Crystal record: GaInPBi (C2/m)

GaInPBi was derived from GaAlAsSb (C2/m; itself made from GaSb by substitution) by replacing Al by In, then replacing As by P, then replacing Sb by Bi.

PBEsol: plane-wave DFT (VASP), gave the structure
PET-MAD-S 1.6: machine-learned potential, relaxed for itself

Computing times, on virtual CPUs of a shared server
Method | k-points | One run
PBEsol (VASP) | 11×11×8 | 4.6 min on 1 CPU
PET-MAD-S 1.6 | n/a | under 1 s on 1 CPU
One run is the wall time to compute the 4-atom cell from scratch, at fixed geometry with those k-points, plus any analysis of its bands, orbitals and charges, which differs between methods.

A machine-learned potential finds that this structure, once disturbed, distorts and gains at least 97 meV per atom. The density of states is a broadened average over interpolated bands, and can be 20% or more from the value at the Fermi level itself. The formation energy's elemental references include orthorhombic P. The Fermi velocity is from interpolated bands, which at times puts it 10 to 20% too low.

The crystal is monoclinic (C2/m). Its primitive cell in JSON:
{"lattice_angstrom": [[2.9978, -2.8338, -0.1456], [2.9978, 2.8338, -0.1456], [-3.2173, 0.0, 5.484]], "species": ["In", "Ga", "P", "Bi"], "fractional": [[0.5, 0.5, 0.5], [0.0, 0.0, 0.0], [0.0, 0.0, 0.5], [0.5, 0.5, 0.0]]}

At 0 K, local-orbital rev-vdW-DF2 in the program CP2K finds it unstable, with imaginary vibration at the zone centre (down to 112i cm⁻¹). In PBEsol it is unstable against its elements.

Property | PBEsol | PET-MAD-S 1.6
Formation energy (eV/atom) | 0.131 | 0.162
Volume per atom (Å³) | 22.63 | 23.31
Bulk modulus (GPa) | n/a | 62
Density of states at E_F (states/eV per atom) | 0.40 | n/a
Highest phonon at Γ (cm⁻¹) | n/a | 163
Mean Fermi velocity (10⁵ m/s) | 9.8 | n/a

It has no band gap in PBEsol.